Ba2Cd3AgGe4 (C222)

This crystal was derived from BaMg2Ge2 (I4/mmm) by replacing 75% of the Mg by Cd in an ordered pattern, then replacing Mg by Ag.

Structure relaxed by r2SCAN in our DFT code. Relaxed separately: PBEsol (our DFT code), the machine-learned potential PET-MAD-S 1.6 and vdW-DF3-opt1 (Quantum ESPRESSO).

Computing times, on virtual CPUs of a shared AMD EPYC server
Method | k-points | One run
r2SCAN (our DFT code) | 5×5×5 | 2.8 min on 1 CPU
PBEsol (our DFT code) | 5×5×5 | 1.8 min on 1 CPU
vdW-DF3-opt1 (Quantum ESPRESSO) | 5×5×5 | not given
r2SCAN+SOC (our DFT code) | 5×5×5 | 3 min on 2 CPUs
HSE06 (our DFT code) | 5×5×5 | 2 min on 6 CPUs
PET-MAD-S 1.6 | n/a | under 1 s on 1 CPU
One run is the wall time to compute the 10-atom cell from scratch, at fixed geometry with those k-points, plus any analysis of its bands, orbitals and charges, which differs between methods.

vdW-DF3-opt1 is a nonlocal van der Waals functional of the third generation, whose exchange and kernel were fitted together to molecular dimers. The density of states is a broadened average over interpolated bands, and can be 20% or more from the value at the Fermi level itself.

Property | r2SCAN | PBEsol | PET-MAD-S 1.6 | vdW-DF3-opt1
Formation energy (eV/atom) | −0.427 | −0.413 | −0.425 | −0.418
Volume per atom (Å³) | 24.50 | 23.58 | 24.36 | 23.84
Bulk modulus (GPa) | n/a | 57 | 51 | n/a
Density of states at E_F (states/eV per atom) | 0.19 | 0.20 | n/a | 0.20
Shear modulus (GPa) | n/a | 34 | 29 | n/a
Debye temperature from elasticity (K) | n/a | 250 | 236 | n/a
Highest phonon at Γ (cm⁻¹) | 209 | 214 | 206 | n/a

It has no band gap in r2SCAN. It has none in HSE06 either.

At 0 K, r2SCAN finds no imaginary vibration at the zone centre.

{"space_group": "C222 (No. 21)", "abc_angstrom": [6.607, 11.237, 6.601], "angles": [90, 90, 90], "sites": [["Cd", "2b", 0, 0.5, 0], ["Cd", "2d", 0, 0, 0.5], ["Cd", "2a", 0, 0, 0], ["Ag", "2c", 0, 0.5, 0.5], ["Ge", "8l", 0.2542, 0.1368, 0.2527], ["Ba", "4k", 0.25, 0.25, 0.7478]]}